Crystal record: H3Se2 (P1)

H3Se2 was derived from H3S2 (P1) by replacing S by Se.

Method
rev-vdW-DF2: plane-wave DFT (VASP), gave the structure
HSE06+D3(BJ): hybrid DFT (VASP), relaxed for itself
PET-OMAD-S+D3(BJ): machine-learned potential, relaxed for itself

Computing times, on virtual CPUs of a shared Intel Xeon server
Method | k-points | One run
rev-vdW-DF2 (VASP) | 6×5×4 | not given
r2SCAN+D3(BJ) (GPAW) | 6×5×4 | 3.1 min on 2 CPUs
HSE06+D3(BJ) (VASP) | 4×3×2 | not given
RPA@r2SCAN (VASP) | n/a | not given
PET-OMAD-S+D3(BJ) | n/a | under 1 s on 1 CPU
One run is the wall time to compute the 10-atom cell from scratch, at fixed geometry with those k-points, plus any analysis of its bands, orbitals and charges, which differs between methods. Semilocal runs correct the energies, forces and stresses of HSE06+D3(BJ) (VASP) for a coarse k-mesh, and a single run's time leaves them out. The RPA's time for a cell covers about twenty starts of its program, on the primitive cell and several k-meshes, which count as one run.

An atom moved by 1.3 Å as the cell relaxed, so its bonds may not be those that it was built with. HSE06+D3(BJ) (VASP): In tests on layered crystals, this functional made a layer's own lattice about 1% too small, and put the layers about 3% too close. The HSE06+D3(BJ) k-mesh is coarse, which can put its gap about 0.05 eV off.

Structure
The crystal is triclinic (P1). Its primitive cell in POSCAR format:
H3Se2
1.0
4.1189 -0.3125 0.8005
0.5754 5.3608 1.19
1.6491 2.4507 8.3968
H Se
6 4
Direct
0.9936 0.841 0.1695
0.1563 0.2594 0.9293
0.2887 0.8341 0.5399
0.4306 0.4323 0.2458
0.4747 0.9404 0.7525
0.8646 0.2384 0.2894
0.9976 0.6027 0.6568
0.2702 0.0735 0.0899
0.5878 0.3542 0.3882
0.7146 0.7979 0.8523

Stability
At 0 K, rev-vdW-DF2 finds no imaginary vibration at the zone centre, though PET-OMAD-S+D3(BJ) finds it unstable, with imaginary vibration in a supercell of 40 atoms (down to 114i cm⁻¹). In rev-vdW-DF2 it is unstable against its elements. The RPA's numerical error is about 5 meV per atom in a crystal with a clear gap and 15 in one without, or at times three times that, so it doesn't resolve smaller differences. In RPA@r2SCAN (VASP), at the rev-vdW-DF2 geometry and so with some strain energy, this crystal's formation energy from the elements is 0.033 eV/atom.

Properties
Property | rev-vdW-DF2 | HSE06+D3(BJ) | PET-OMAD-S+D3(BJ)
Band gap (eV) | 2.19 | 3.53 | n/a
Formation energy (eV/atom) | 0.068 | 0.003 | 0.028
Volume per atom (Å³) | 16.83 | 16.63 | 14.20
Bulk modulus (GPa) | 8 | n/a | 13

In rev-vdW-DF2 the gap is indirect; the valence edge is mainly Se p; the conduction edge is mainly Se p.